Crystal record: La2Os4GaCu3C2 (I4mm)

La2Os4GaCu3C2 was built from LaRu2Zn2C (P4/mmm) by replacing Ru by Os, then replacing Zn by Ga, then replacing 75% of the Ga by Cu in an ordered pattern.

Method
The geometry is from r2SCAN (500 eV cutoff) under symmetry constraints. Values from the hybrid HSE06 and PBEsol follow a separate relaxation.

Computing times, on virtual CPUs of a shared AMD EPYC server
Method | k-points | One run
r2SCAN | 6×6×6 | 82 s on 1 CPU
PBEsol | 6×6×6 | 53 s on 1 CPU
r2SCAN+SOC | 6×6×6 | 2.5 min on 2 CPUs
HSEsol+SOC | 6×6×6 | 5.6 min on 16 CPUs
HSE06 | 6×6×6 | 98 s on 8 CPUs
One run is the wall time to compute the 12-atom cell from scratch, at fixed geometry with those k-points, plus any analysis of its bands, orbitals and charges, which differs between methods.

The formation energy's elemental references include diamond-cubic C. HSE06 tends to make a metal's bands too wide and its moments too large, so a GGA is often nearer to measurement. The density of states is a broadened average over interpolated bands, and can be 20% or more from the value at the Fermi level itself.

Structure
data_La2Os4GaCu3C2
_symmetry_space_group_name_H-M 'I4mm'
_symmetry_Int_Tables_number 107
_cell_length_a 5.753
_cell_length_b 5.753
_cell_length_c 11.29
_cell_angle_alpha 90
_cell_angle_beta 90
_cell_angle_gamma 90
loop_
_atom_site_label
_atom_site_fract_x
_atom_site_fract_y
_atom_site_fract_z
C1 0 0.5 0.2498
Cu1 0 0 0.1022
Cu2 0 0 0.6085
Cu3 0 0 0.3963
Ga1 0 0 0.8873
Os1 0.2482 0.2482 0.2506
La1 0 0.5 0.0019

Properties
Property | r2SCAN | HSE06 | PBEsol
Formation energy (eV/atom) | −0.136 | −0.110 | −0.086
Volume per atom (Å³) | 15.57 | 15.53 | 15.25
Bulk modulus (GPa) | n/a | n/a | 193
Density of states within 0.4 eV of E_F (states/eV per atom) | 0.57 | 0.42 | 0.60
Shear modulus (GPa) | n/a | n/a | 90
Debye temperature from elasticity (K) | n/a | n/a | 367

It has no band gap in r2SCAN. It has none in HSEsol+SOC or HSE06 either.

Stability
At 0 K, PBEsol finds it unstable, with imaginary vibration at the zone centre (down to 49i cm⁻¹).